Relaxed structures: MoFe

In MoFe, every Mo atom was replaced by V, Ta or W. Each began in the structure of MoFe, and the atoms and the lattice relaxed within its symmetry.

MoFe (Cmmm), spin-polarized, relaxed in PBEsol (GPAW):
{"group": "Cmmm", "cell": {"a": 3.13, "b": 4.09, "c": 4.124}, "sites": [["Fe", "2a", 0, 0, 0], ["Mo", "2c", 0, 0.5, 0.5]]}

VFe (Cmmm), spin-polarized, relaxed in PBEsol (GPAW):
{"group": "Cmmm", "cell": {"a": 2.928, "b": 4.006, "c": 3.96}, "sites": [["Fe", "2a", 0, 0, 0], ["V", "2c", 0, 0.5, 0.5]]}

TaFe (Cmmm), spin-polarized, unstable to distortion according to a learned potential, relaxed in PBEsol (GPAW) (doubtful):
{"group": "Cmmm", "cell": {"a": 3.307, "b": 4.343, "c": 3.959}, "sites": [["Fe", "2a", 0, 0, 0], ["Ta", "2c", 0, 0.5, 0.5]]}

VFe (Cmmm), held on the lattice of MoFe, spin-polarized, relaxed in PBEsol (GPAW):
{"group": "Cmmm", "cell": {"a": 3.13, "b": 4.09, "c": 4.124}, "sites": [["Fe", "2a", 0, 0, 0], ["V", "2c", 0, 0.5, 0.5]]}
